Crystal record: Ba2InGa3O8 (R-3m)

Ba2InGa3O8 was built from BaIn2O4 (Fd-3m) by replacing 75% of the In by Ga in an ordered pattern.

Method
We optimised the atoms and lattice with plane-wave r2SCAN in VASP, keeping the symmetry. We then ran the hybrid HSE06 (VASP) on the result. For comparison we relaxed it with PBEsol (VASP) and the machine-learned potential MACE-MPA-0.

Computing times, on virtual CPUs of a shared Intel Xeon server
Method | k-points | One run
r2SCAN (VASP) | 5×5×5 | 4.8 min on 2 CPUs
PBEsol (VASP) | 5×5×5 | 5 min on 1 CPU
r2SCAN+D4 (VASP) | 5×5×5 | 6 min on 2 CPUs
HSE06 (VASP) | 3×3×3 | 7 min on 16 CPUs
MACE-MPA-0 | n/a | under 1 s on 1 CPU
One run is the wall time to compute the 14-atom cell from scratch, at fixed geometry with those k-points, plus any analysis of its bands, orbitals and charges, which differs between methods.

Structure
{"space_group": "R-3m (No. 166, hexagonal axes)", "abc_angstrom": [6.411, 6.411, 16.56], "angles": [90, 90, 120], "sites": [["O", "18h", 0.1953, 0.3907, 0.0687], ["O", "6c", 0, 0, 0.2755], ["Ga", "9e", 0, 0.5, 0], ["In", "3b", 0, 0, 0.5], ["Ba", "6c", 0, 0, 0.1287]]}

Ba has 4 O at 2.39 to 2.43 Å; In has 6 O at 2.23 Å; Ga has 6 O at 2.06 to 2.08 Å.

Properties
Property | Method and value
Band gap (eV) | r2SCAN gives 1.90, HSE06 gives 2.90, PBEsol gives 1.35
Formation energy (eV/atom) | r2SCAN gives −2.128, PBEsol gives −2.001, MACE-MPA-0 gives −1.996
Volume per atom (Å³) | r2SCAN gives 14.04, PBEsol gives 13.96, MACE-MPA-0 gives 14.81
Bulk modulus (GPa) | r2SCAN gives 134, PBEsol gives 128
Harmonic-mean electron mass (m_e) | r2SCAN gives 0.300, PBEsol gives 0.279
Harmonic-mean hole mass (m_e) | PBEsol gives 2.81
Shear modulus (GPa) | r2SCAN gives 25, PBEsol gives 23

In r2SCAN the gap is indirect; the valence edge is mainly O p; the conduction edge is mainly Ga s, O s and In s.

Stability
At 0 K, MACE-MPA-0 finds it unstable, with imaginary vibration at the zone centre (down to 104i cm⁻¹).